Relaxed structures: HgCdS2

One point defect at a time was put into HgCdS2: S vacancy (site 1 of 6); Hg vacancy (site 2 of 3). The perfect cell has 36 atoms. Its lattice was held, and the atoms relaxed.

A neutral S vacancy (site 1 of 6) in HgCdS2 (Cm), 36-atom cell, relaxed in PBE:
35
Lattice="2.6692 0 -9.6605 -7.7844 -6.3309 -0.0147 -7.7844 6.3309 -0.0147" pbc="T T T"
Hg -1.013 -2.223 -9.16
Hg -1.013 2.223 -9.16
Hg -8.621 0 -9.099
Hg -4.432 -4.226 -8.557
Hg -4.516 0 -8.602
Hg -4.432 4.226 -8.557
S -4.706 -2.108 -7.094
S -12.462 0 -7.057
S -4.706 2.108 -7.094
S -8.35 -4.186 -6.569
S -8.35 4.186 -6.569
S -8.232 0 -6.536
Cd 0.698 0 -6.355
Cd -6.958 -2.126 -5.836
Cd -6.958 2.126 -5.836
Cd -2.854 -2.16 -5.317
Cd -10.493 0 -5.32
Cd -2.854 2.16 -5.317
S -10.806 -2.085 -3.894
S -3.045 0 -3.921
S -10.806 2.085 -3.894
S -6.551 -2.322 -3.319
S -6.551 2.322 -3.319
Hg -5.521 -4.924 -2.865
Hg -5.521 4.924 -2.865
Hg -5.475 0 -2.751
Cd -8.875 -2.126 -2.22
Cd -8.875 2.126 -2.22
Cd -1.675 0 -1.83
S -9.031 0 -0.748
S -9.08 -4.179 -0.644
S -9.08 4.179 -0.644
S -12.709 -2.024 -0.229
S -4.872 0 -0.175
S -12.709 2.024 -0.229

A neutral Hg vacancy (site 2 of 3) in HgCdS2 (Cm), 36-atom cell, spin-polarized, relaxed in PBE:
35
Lattice="2.6692 0 -9.6605 -7.7844 -6.3309 -0.0147 -7.7844 6.3309 -0.0147" pbc="T T T"
Hg -0.782 -2.11 -9.172
Hg -8.755 -0.09 -9.203
Hg -0.971 2.201 -9.189
Hg -4.564 -4.328 -8.504
Hg -4.564 0.107 -8.504
S -12.525 -0.089 -7.156
S -4.754 -2.11 -7.129
S -4.741 2.199 -7.141
S -8.351 -4.232 -6.597
S -8.351 0.011 -6.597
S -8.367 4.221 -6.579
Cd 0.802 -0.004 -5.95
Cd -6.982 2.115 -5.965
Cd -7.06 -2.11 -5.939
Cd -2.872 -2.11 -5.371
Cd -10.671 -0.003 -5.434
Cd -2.887 2.113 -5.42
S -10.791 -2.11 -3.927
S -3.021 0.007 -3.91
S -10.806 2.103 -3.925
S -6.636 -2.11 -3.388
S -14.439 -0.02 -3.4
S -6.655 2.13 -3.385
Hg -5.32 -4.251 -2.676
Hg -5.32 0.031 -2.676
Hg -5.254 4.221 -2.592
Cd -8.905 -2.11 -2.171
Cd -1.147 -0.045 -2.127
Cd -8.931 2.155 -2.142
S -9.089 -4.223 -0.707
S -9.089 0.002 -0.707
S -9.023 4.221 -0.678
S -12.848 -2.11 -0.088
S -4.928 -0.009 -0.123
S -12.712 2.12 -0.137
